Relaxed structures: Au3Cu4

In Au3Cu4, a fraction x of the Au atoms was replaced by Pd. Every composition used one cell of 14 atoms with 6 of these sites, and the atoms and the lattice relaxed.

Au3Cu4 (Fmmm), relaxed in r2SCAN (VASP):
{"group": "Fmmm", "cell": {"a": 4.299, "b": 4.301, "c": 21.409}, "sites": [["Au", "4a", 0, 0, 0], ["Au", "8i", 0, 0, 0.296], ["Cu", "8i", 0, 0, 0.1316], ["Cu", "8i", 0, 0, 0.4269]]}

PdAu5Cu8 (Cmmm), unstable to distortion according to a learned potential, relaxed in PBEsol (VASP) (doubtful: it relaxed to a cell whose proportions differ from the given one's by over 8%):
{"group": "Cmmm", "cell": {"a": 3.973, "b": 24.182, "c": 3.971}, "sites": [["Au", "2c", 0, 0.5, 0.5], ["Au", "4i", 0, 0.2948, 0], ["Au", "4j", 0, 0.2051, 0.5], ["Cu", "4i", 0, 0.1317, 0], ["Cu", "4i", 0, 0.4288, 0], ["Cu", "4j", 0, 0.0712, 0.5], ["Cu", "4j", 0, 0.3681, 0.5], ["Pd", "2a", 0, 0, 0]]}

Pd2AuCu4 (Cmcm), relaxed in PBEsol (VASP) (doubtful: it relaxed to a cell whose proportions differ from the given one's by over 8%):
{"group": "Cmcm", "cell": {"a": 3.953, "b": 23.348, "c": 3.968}, "sites": [["Au", "4c", 0, 0.4566, 0.25], ["Cu", "4c", 0, 0.1171, 0.75], ["Cu", "4c", 0, 0.1789, 0.25], ["Cu", "4c", 0, 0.3209, 0.25], ["Cu", "4c", 0, 0.3831, 0.75], ["Pd", "4c", 0, 0.0437, 0.25], ["Pd", "4c", 0, 0.2501, 0.75]]}

Pd5AuCu8 (Amm2), relaxed in PBEsol (VASP) (doubtful: it relaxed to a cell whose proportions differ from the given one's by over 8%):
{"group": "Amm2", "cell": {"a": 3.924, "b": 3.925, "c": 23.481}, "sites": [["Au", "2a", 0, 0, 0.291], ["Cu", "2a", 0, 0, 0.1351], ["Cu", "2a", 0, 0, 0.4289], ["Cu", "2a", 0, 0, 0.5723], ["Cu", "2a", 0, 0, 0.8656], ["Cu", "2b", 0.5, 0, 0.0724], ["Cu", "2b", 0.5, 0, 0.3656], ["Cu", "2b", 0.5, 0, 0.6349], ["Cu", "2b", 0.5, 0, 0.9286], ["Pd", "2a", 0, 0, 0.0005], ["Pd", "2a", 0, 0, 0.7065], ["Pd", "2b", 0.5, 0, 0.2065], ["Pd", "2b", 0.5, 0, 0.5004], ["Pd", "2b", 0.5, 0, 0.7918]]}

Pd3Cu4 (Fmmm), relaxed in r2SCAN (VASP):
{"group": "Fmmm", "cell": {"a": 3.929, "b": 3.932, "c": 23.593}, "sites": [["Cu", "8i", 0, 0, 0.1355], ["Cu", "8i", 0, 0, 0.4274], ["Pd", "4a", 0, 0, 0], ["Pd", "8i", 0, 0, 0.2923]]}

Pd3Cu4 (Fmmm), relaxed in PBEsol (VASP) (doubtful: it relaxed to a cell whose proportions differ from the given one's by over 8%):
{"group": "Fmmm", "cell": {"a": 3.853, "b": 3.855, "c": 24.055}, "sites": [["Cu", "8i", 0, 0, 0.1365], ["Cu", "8i", 0, 0, 0.4276], ["Pd", "4a", 0, 0, 0], ["Pd", "8i", 0, 0, 0.2913]]}
